Orthorhombic EuNi2Si from first principles

The starting structure is that of CePd2Si (Pnma), with Ce replaced by Eu, and Pd replaced by Ni.

VASP relaxed the atoms and the lattice in PBE+U, with PBE PAW potentials (Si, Ni_pv, Eu), a 520 eV cutoff, Gaussian smearing of 0.1 eV, U = 6 eV on Eu f and 4×4×5 k-points along the computed cell's own vectors. The spins are collinear and spin–orbit coupling is left out, so no moment has an orbital part. An atom's moment is the part within a sphere round it, so the atoms' moments needn't add up to the cell's. In a test, a search of spin orders like the one below ended with antiparallel spins for three in four known antiferromagnets, and with parallel ones for seven in eight ferromagnets.

Computing times, on virtual CPUs of a shared server
Method | k-points | Work | Runs | Total CPU time
PBE+U (VASP) | 4×4×5 | 1 cell of 16 atoms, relaxed | 7 | 36 h
A total includes any relaxation, mostly from another method's geometry, and further runs for band edges, spin states, other properties or references, whose cells and meshes can differ.

The PBE+U formation energy is against the pure elements, each relaxed by the same method, and has no fitted corrections. In a test on known compounds, such values lay typically 0.05 eV per atom from measured enthalpies, and over 0.18 in one case of ten. It doesn't show whether the crystal is stable against other compounds.

The crystal is orthorhombic, Pnma (No. 62), with a = 7.278 Å, b = 6.267 Å, c = 5.779 Å. These and the sites are of the conventional cell, and the computed one has 16 atoms.

Element | Site | Position | Spin moment in PBE+U (μB)
Si | 4c | 0.1338, 1/4, 0.1500 | −0.02
Ni | 8d | 0.3445, 0.0610, 0.4092 | −0.06
Eu | 4c | 0.0244, 3/4, 0.3585 | 6.69

Net spin moment of the 16-atom cell: PBE+U gives 27.80 μB
Formation energy: PBE+U gives −0.410 eV/atom
Volume: PBE+U gives 16.47 Å³ per atom

In PBE+U the state given has parallel spins, and no gap or one of under 0.1 eV. Its spins started with sizes of 1.5 μB on Ni and 7 μB on Eu. The crystal was first relaxed from a start with the spin of Eu opposed to those of the 3d metals, and two other patterns of signs were then tried at that geometry. The first state is the one given. The nearest other had antiparallel spins that cancel, and lay 8 meV per atom of Eu above it. So small a difference leaves the true order open. The relaxation kept the symmetry of the atoms and their starting spins. Any distortions of under 0.02 Å were then averaged out.